Hexagonal Sb3Se4 from first principles

This crystal was derived from Nb3Se4 (P63/m) by replacing Nb by Sb.

Method
Structure relaxed by r2SCAN in a DFT program. Relaxed separately: the hybrid HSE06, PBEsol and the machine-learned potential PET-OMat-S.

Computing times, on virtual CPUs of a shared AMD EPYC server
Method | k-points | One run
r2SCAN | 4×4×10 | 71 s on 2 CPUs
PBEsol | 4×4×10 | 79 s on 1 CPU
r2SCAN+SOC | 4×4×10 | 82 s on 6 CPUs
HSE06 | 4×4×10 | 92 s on 16 CPUs
PET-OMat-S | n/a | under 1 s on 1 CPU
One run is the wall time to compute the 14-atom cell from scratch, at fixed geometry with those k-points, plus any analysis of its bands, orbitals and charges, which differs between methods.

A machine-learned potential finds that this structure, once disturbed, distorts and gains at least 80 meV per atom. HSE06 tends to make a metal's bands too wide and its moments too large, so a GGA is often nearer to measurement. The density of states is a broadened average over interpolated bands, and can be 20% or more from the value at the Fermi level itself.

Properties
Method | Formation energy (eV/atom) | Volume per atom (Å³) | Density of states within 0.4 eV of E_F (states/eV per atom) | Highest phonon at Γ (cm⁻¹)
r2SCAN | −0.069 | 28.52 | 0.42 | n/a
HSE06 | −0.035 | 27.96 | 0.37 | n/a
PBEsol | −0.088 | 26.84 | 0.44 | 194
PET-OMat-S | −0.104 | 28.57 | n/a | 186

It has no band gap in r2SCAN, and the states at the Fermi level are mainly Sb p and Se p. It has none in HSE06 either.

Stability
At 0 K, r2SCAN finds a vibration that is very soft or unstable.

Structure
The crystal is hexagonal (P63/m). Its primitive cell in POSCAR format:
Sb3Se4
1.0
10.8195 0 0
-5.4098 9.37 0
0 0 3.9381
Se Sb
8 6
Direct
0.3333 0.6667 0.25
0.6667 0.3333 0.75
0.2841 0.2471 0.25
0.7159 0.7529 0.75
0.037 0.2841 0.75
0.963 0.7159 0.25
0.7529 0.037 0.25
0.2471 0.963 0.75
0.4444 0.112 0.25
0.5556 0.888 0.75
0.3324 0.4444 0.75
0.6676 0.5556 0.25
0.888 0.3324 0.25
0.112 0.6676 0.75